Relaxed structures: Ti3V2N4

Hydrostatic pressure was applied to Ti3V2N4. The atoms and the lattice relaxed at each pressure.

Ti3V2N4 (C2/m), relaxed in PBEsol (our DFT code):
{"group": "C2/m", "cell": {"a": 9.718, "b": 2.935, "c": 7.323, "beta": 122.37}, "sites": [["N", "4i", 0.1004, 0.5, 0.9013], ["N", "4i", 0.2086, 0, 0.3019], ["Ti", "2a", 0, 0, 0], ["Ti", "4i", 0.1855, 0, 0.786], ["V", "4i", 0.1192, 0.5, 0.3911]]}

Ti3V2N4 (C2/m), relaxed in SOGGA (VASP):
{"group": "C2/m", "cell": {"a": 9.707, "b": 2.93, "c": 7.312, "beta": 122.4}, "sites": [["N", "4i", 0.1006, 0.5, 0.9017], ["N", "4i", 0.2086, 0, 0.3019], ["Ti", "2a", 0, 0, 0], ["Ti", "4i", 0.1852, 0, 0.7855], ["V", "4i", 0.1189, 0.5, 0.391]]}

Ti3V2N4 (C2/m), at 4 GPa, relaxed in r2SCAN (our DFT code):
{"group": "C2/m", "cell": {"a": 9.714, "b": 2.933, "c": 7.343, "beta": 122.33}, "sites": [["N", "4i", 0.1005, 0.5, 0.9022], ["N", "4i", 0.2081, 0, 0.2993], ["Ti", "2a", 0, 0, 0], ["Ti", "4i", 0.1802, 0, 0.7806], ["V", "4i", 0.12, 0.5, 0.3941]]}

Ti3V2N4 (C2/m), at 4 GPa, relaxed in PBEsol (our DFT code):
{"group": "C2/m", "cell": {"a": 9.663, "b": 2.92, "c": 7.281, "beta": 122.25}, "sites": [["N", "4i", 0.1008, 0.5, 0.9017], ["N", "4i", 0.2081, 0, 0.3018], ["Ti", "2a", 0, 0, 0], ["Ti", "4i", 0.185, 0, 0.7847], ["V", "4i", 0.1182, 0.5, 0.3918]]}

Ti3V2N4 (C2/m), at 4 GPa, relaxed in SOGGA (VASP):
{"group": "C2/m", "cell": {"a": 9.647, "b": 2.915, "c": 7.265, "beta": 122.19}, "sites": [["N", "4i", 0.1011, 0.5, 0.9019], ["N", "4i", 0.2077, 0, 0.3018], ["Ti", "2a", 0, 0, 0], ["Ti", "4i", 0.1851, 0, 0.7845], ["V", "4i", 0.1176, 0.5, 0.3919]]}

Ti3V2N4 (C2/m), at 8 GPa, relaxed in r2SCAN (our DFT code):
{"group": "C2/m", "cell": {"a": 9.666, "b": 2.919, "c": 7.303, "beta": 122.23}, "sites": [["N", "4i", 0.1009, 0.5, 0.9025], ["N", "4i", 0.2076, 0, 0.2994], ["Ti", "2a", 0, 0, 0], ["Ti", "4i", 0.18, 0, 0.7798], ["V", "4i", 0.119, 0.5, 0.3944]]}

Ti3V2N4 (C2/m), at 8 GPa, relaxed in PBEsol (our DFT code):
{"group": "C2/m", "cell": {"a": 9.612, "b": 2.906, "c": 7.242, "beta": 122.14}, "sites": [["N", "4i", 0.1012, 0.5, 0.902], ["N", "4i", 0.2076, 0, 0.3017], ["Ti", "2a", 0, 0, 0], ["Ti", "4i", 0.1845, 0, 0.7837], ["V", "4i", 0.1173, 0.5, 0.3923]]}

Ti3V2N4 (C2/m), at 8 GPa, relaxed in SOGGA (VASP):
{"group": "C2/m", "cell": {"a": 9.598, "b": 2.901, "c": 7.226, "beta": 122.1}, "sites": [["N", "4i", 0.1015, 0.5, 0.9022], ["N", "4i", 0.2073, 0, 0.3017], ["Ti", "2a", 0, 0, 0], ["Ti", "4i", 0.1846, 0, 0.7835], ["V", "4i", 0.1168, 0.5, 0.3924]]}

Ti3V2N4 (C2/m), at 12 GPa, relaxed in r2SCAN (our DFT code):
{"group": "C2/m", "cell": {"a": 9.62, "b": 2.906, "c": 7.266, "beta": 122.15}, "sites": [["N", "4i", 0.1013, 0.5, 0.9028], ["N", "4i", 0.2072, 0, 0.2994], ["Ti", "2a", 0, 0, 0], ["Ti", "4i", 0.1798, 0, 0.7791], ["V", "4i", 0.1181, 0.5, 0.3946]]}

Ti3V2N4 (C2/m), at 12 GPa, relaxed in PBEsol (our DFT code):
{"group": "C2/m", "cell": {"a": 9.566, "b": 2.893, "c": 7.206, "beta": 122.05}, "sites": [["N", "4i", 0.1016, 0.5, 0.9022], ["N", "4i", 0.2071, 0, 0.3017], ["Ti", "2a", 0, 0, 0], ["Ti", "4i", 0.1841, 0, 0.7828], ["V", "4i", 0.1165, 0.5, 0.3928]]}

Ti3V2N4 (C2/m), at 12 GPa, relaxed in SOGGA (VASP):
{"group": "C2/m", "cell": {"a": 9.553, "b": 2.889, "c": 7.191, "beta": 122.01}, "sites": [["N", "4i", 0.1019, 0.5, 0.9025], ["N", "4i", 0.2068, 0, 0.3017], ["Ti", "2a", 0, 0, 0], ["Ti", "4i", 0.1843, 0, 0.7827], ["V", "4i", 0.116, 0.5, 0.3928]]}

Ti3V2N4 (C2/m), at 16 GPa, relaxed in r2SCAN (our DFT code):
{"group": "C2/m", "cell": {"a": 9.578, "b": 2.894, "c": 7.231, "beta": 122.07}, "sites": [["N", "4i", 0.1016, 0.5, 0.9031], ["N", "4i", 0.2069, 0, 0.2995], ["Ti", "2a", 0, 0, 0], ["Ti", "4i", 0.1797, 0, 0.7784], ["V", "4i", 0.1173, 0.5, 0.3949]]}

Ti3V2N4 (C2/m), at 16 GPa, relaxed in PBEsol (our DFT code):
{"group": "C2/m", "cell": {"a": 9.523, "b": 2.881, "c": 7.172, "beta": 121.98}, "sites": [["N", "4i", 0.1019, 0.5, 0.9025], ["N", "4i", 0.2067, 0, 0.3016], ["Ti", "2a", 0, 0, 0], ["Ti", "4i", 0.1838, 0, 0.782], ["V", "4i", 0.1158, 0.5, 0.3932]]}

Ti3V2N4 (C2/m), at 16 GPa, relaxed in SOGGA (VASP):
{"group": "C2/m", "cell": {"a": 9.51, "b": 2.877, "c": 7.158, "beta": 121.94}, "sites": [["N", "4i", 0.1022, 0.5, 0.9028], ["N", "4i", 0.2065, 0, 0.3016], ["Ti", "2a", 0, 0, 0], ["Ti", "4i", 0.184, 0, 0.7819], ["V", "4i", 0.1153, 0.5, 0.3932]]}
